Relaxed structures: Sc4SeS2

One point defect at a time was put into Sc4SeS2: S vacancy; Sc vacancy (3-fold site). The perfect cell has 28 atoms. Its lattice was held, and the atoms relaxed.

Sc4SeS2 (R-3m), relaxed in r2SCAN:
{"group": "R-3m", "cell": {"a": 3.664, "c": 35.75}, "sites": [["S", "6c", 0, 0, 0.4223], ["Sc", "6c", 0, 0, 0.1302], ["Sc", "6c", 0, 0, 0.2841], ["Se", "3a", 0, 0, 0]]}

Sc4SeS2 (R-3m), relaxed in r2SCAN+SOC:
{"group": "R-3m", "cell": {"a": 3.665, "c": 35.756}, "sites": [["S", "6c", 0, 0, 0.4223], ["Sc", "6c", 0, 0, 0.1302], ["Sc", "6c", 0, 0, 0.2841], ["Se", "3a", 0, 0, 0]]}

A neutral S vacancy in Sc4SeS2 (R-3m), 28-atom cell, relaxed in r2SCAN:
{"group": "R3m", "cell": {"a": 7.329, "c": 35.75}, "sites": [["S", "3a", 0, 0, 0.0782], ["S", "9b", 0.0015, 0.5007, 0.0775], ["S", "9b", 0.0015, 0.5008, 0.9223], ["Sc", "3a", 0, 0, 0.216], ["Sc", "3a", 0, 0, 0.3689], ["Sc", "3a", 0, 0, 0.6297], ["Sc", "3a", 0, 0, 0.7837], ["Sc", "9b", 0.015, 0.5075, 0.6288], ["Sc", "9b", 0.1667, 0.3334, 0.5498], ["Sc", "9b", 0.1672, 0.3345, 0.1183], ["Sc", "9b", 0.168, 0.336, 0.7028], ["Se", "3a", 0, 0, 0.5012], ["Se", "9b", 0.0019, 0.501, 0.5003]]}

A neutral S vacancy in Sc4SeS2 (R-3m), 28-atom cell, relaxed in PBEsol:
{"group": "R3m", "cell": {"a": 7.237, "c": 35.34}, "sites": [["S", "3a", 0, 0, 0.5778], ["S", "9b", 0.0013, 0.5007, 0.4229], ["S", "9b", 0.0017, 0.5008, 0.577], ["Sc", "3a", 0, 0, 0.1297], ["Sc", "3a", 0, 0, 0.2835], ["Sc", "3a", 0, 0, 0.7162], ["Sc", "3a", 0, 0, 0.8689], ["Sc", "9b", 0.0023, 0.5012, 0.7163], ["Sc", "9b", 0.015, 0.5075, 0.1287], ["Sc", "9b", 0.1673, 0.3346, 0.6182], ["Sc", "9b", 0.1681, 0.3363, 0.2032], ["Se", "3a", 0, 0, 0.0011], ["Se", "9b", 0.0021, 0.5011, 0.0004]]}

A neutral S vacancy in Sc4SeS2 (R-3m), 28-atom cell, relaxed in r2SCAN+SOC:
{"group": "R3m", "cell": {"a": 7.329, "c": 35.756}, "sites": [["S", "3a", 0, 0, 0.9218], ["S", "9b", 0.1674, 0.3348, 0.2558], ["S", "9b", 0.1674, 0.3349, 0.411], ["Sc", "3a", 0, 0, 0.2163], ["Sc", "3a", 0, 0, 0.3703], ["Sc", "3a", 0, 0, 0.6311], ["Sc", "3a", 0, 0, 0.784], ["Sc", "9b", 0.0001, 0.5001, 0.7836], ["Sc", "9b", 0.0011, 0.5006, 0.215], ["Sc", "9b", 0.0026, 0.5013, 0.6305], ["Sc", "9b", 0.1741, 0.3483, 0.7045], ["Se", "3a", 0, 0, 0.4988], ["Se", "9b", 0.1676, 0.3353, 0.833]]}

A neutral Sc vacancy (3-fold site) in Sc4SeS2 (R-3m), 28-atom cell, relaxed in r2SCAN:
{"group": "R3m", "cell": {"a": 7.329, "c": 35.75}, "sites": [["S", "3a", 0, 0, 0.4245], ["S", "3a", 0, 0, 0.5793], ["S", "9b", 0.1671, 0.3342, 0.9105], ["S", "9b", 0.1683, 0.3366, 0.7551], ["Sc", "3a", 0, 0, 0.2837], ["Sc", "3a", 0, 0, 0.7147], ["Sc", "3a", 0, 0, 0.8696], ["Sc", "9b", 0.1686, 0.3373, 0.0496], ["Sc", "9b", 0.1695, 0.3391, 0.6175], ["Sc", "9b", 0.1708, 0.3417, 0.2045], ["Sc", "9b", 0.175, 0.35, 0.4624], ["Se", "3a", 0, 0, 0.0006], ["Se", "9b", 0.001, 0.5005, 0.9997]]}

A neutral Sc vacancy (3-fold site) in Sc4SeS2 (R-3m), 28-atom cell, relaxed in PBEsol:
{"group": "R3m", "cell": {"a": 7.237, "c": 35.34}, "sites": [["S", "3a", 0, 0, 0.4246], ["S", "3a", 0, 0, 0.5786], ["S", "9b", 0.1672, 0.3345, 0.91], ["S", "9b", 0.1702, 0.3403, 0.7559], ["Sc", "3a", 0, 0, 0.2838], ["Sc", "3a", 0, 0, 0.7155], ["Sc", "3a", 0, 0, 0.87], ["Sc", "9b", 0.1684, 0.3368, 0.0495], ["Sc", "9b", 0.1691, 0.3381, 0.6173], ["Sc", "9b", 0.1703, 0.3406, 0.2042], ["Sc", "9b", 0.1743, 0.3486, 0.4623], ["Se", "3a", 0, 0, 0.0005], ["Se", "9b", 0, 0.5, 0.9998]]}

A neutral Sc vacancy (3-fold site) in Sc4SeS2 (R-3m), 28-atom cell, relaxed in r2SCAN+SOC:
{"group": "R3m", "cell": {"a": 7.329, "c": 35.756}, "sites": [["S", "3a", 0, 0, 0.4207], ["S", "3a", 0, 0, 0.5755], ["S", "9b", 0.0008, 0.5004, 0.4229], ["S", "9b", 0.0033, 0.5016, 0.5783], ["Sc", "3a", 0, 0, 0.1304], ["Sc", "3a", 0, 0, 0.2853], ["Sc", "3a", 0, 0, 0.7164], ["Sc", "9b", 0.004, 0.502, 0.2838], ["Sc", "9b", 0.0057, 0.5029, 0.7158], ["Sc", "9b", 0.0084, 0.5042, 0.1288], ["Sc", "9b", 0.0167, 0.5083, 0.8709], ["Se", "3a", 0, 0, 0.9994], ["Se", "9b", 0.1672, 0.3344, 0.3336]]}
